Relaxed structures: GaAlAs2

In GaAlAs2, one Al atom in 8 was replaced by Si, Sn or Pb. All runs used one cell of 32 atoms, in which the atoms and the lattice relaxed.

Si substituting for Al in GaAlAs2 (Pmn21), 1 in 8, relaxed in PBE (GPAW):
32
Lattice="0 7.0331 6.6702 0 -7.0304 6.6673 8.127 -0.0014 -6.6687" pbc="T T T"
Ga 6.075 -0.583 -3.32
As 2.027 -0.588 -0.819
As 6.084 -0.61 -0.818
Al 6.11 -2.949 -0.005
Ga 4.063 0.587 0.007
Al 6.081 4.105 -0.025
As 6.132 -2.967 2.51
As 2.035 -2.933 2.465
As 0 0.639 2.53
As 4.079 0.587 2.51
As 1.995 4.065 2.511
As 6.092 4.099 2.466
Al 4.054 -4.114 3.342
Ga 2.052 -0.581 3.349
Ga 6.123 -0.577 3.349
Si 0 2.93 3.328
Al 4.074 2.918 3.343
As 0 -4.083 5.799
As 4.054 -4.089 5.828
As 0 2.944 5.773
As 4.073 2.942 5.829
As 2.043 -0.609 5.851
As 6.1 -0.587 5.85
Ga 0 0.568 6.64
Al 2.046 4.107 6.644
Ga 0 -6.42 6.666
Al 2.017 -2.947 6.663
Ga 4.064 0.589 6.676
As 0 0.62 9.149
As 4.048 0.588 9.179
Ga 2.004 -0.575 10.018
Al 0 2.95 9.98

Sn substituting for Al in GaAlAs2 (Pmn21), 1 in 8, relaxed in PBE (GPAW):
32
Lattice="0 7.0794 6.7127 0 -7.0778 6.7109 8.1828 -0.0008 -6.7118" pbc="T T T"
Ga 6.106 -0.622 -3.346
As 2.059 -0.611 -0.84
As 6.134 -0.59 -0.836
Al 6.118 -2.947 -0.057
Ga 4.088 0.593 -0.001
Al 6.105 4.136 0.032
As 6.002 -2.87 2.436
As 2.181 4.209 2.437
As 2.048 -2.982 2.523
As 0 0.438 2.459
As 4.071 0.618 2.514
As 6.135 4.097 2.524
Sn 0 2.956 3.344
Al 4.076 -4.134 3.36
Ga 2.077 -0.621 3.366
Ga 6.113 -0.543 3.363
Al 4.107 2.945 3.361
As 0 -4.115 5.87
As 4.104 -4.124 5.851
As 2.049 -0.589 5.876
As 6.123 -0.61 5.871
As 4.079 2.955 5.852
As 0 2.964 6.03
Ga 0 -6.508 6.655
Al 2.065 -2.947 6.654
Ga 0 0.555 6.746
Ga 4.094 0.594 6.71
Al 2.078 4.137 6.744
As 4.112 0.619 9.226
As 0 0.601 9.259
Ga 2.069 -0.542 10.075
Al 0 2.956 10.072

Pb substituting for Al in GaAlAs2 (Pmn21), 1 in 8, spin-polarized, relaxed in PBE (GPAW):
32
Lattice="0 7.0938 6.7307 0 -7.095 6.732 8.1872 0.0006 -6.7313" pbc="T T T"
Ga 6.111 -0.635 -3.363
As 2.069 -0.622 -0.852
As 6.143 -0.581 -0.851
Al 6.107 -2.944 -0.072
Ga 4.091 0.595 -0.006
Al 6.107 4.144 0.061
As 5.929 -2.824 2.4
As 0 0.353 2.424
As 2.258 4.271 2.399
As 4.06 0.632 2.514
As 2.051 -3 2.556
As 6.136 4.094 2.555
Al 4.086 -4.135 3.371
Ga 2.076 -0.636 3.369
Ga 6.096 -0.542 3.368
Pb 0 2.968 3.353
Al 4.101 2.96 3.371
As 0 -4.132 5.902
As 4.117 -4.138 5.865
As 2.044 -0.582 5.88
As 6.119 -0.623 5.879
As 4.07 2.957 5.865
As 0 2.972 6.143
Ga 0 -6.544 6.661
Al 2.08 -2.945 6.659
Ga 4.096 0.594 6.726
Ga 0 0.561 6.786
Al 2.08 4.143 6.792
As 4.128 0.631 9.246
As 0 0.586 9.302
Ga 2.092 -0.543 10.1
Al 0 2.952 10.113
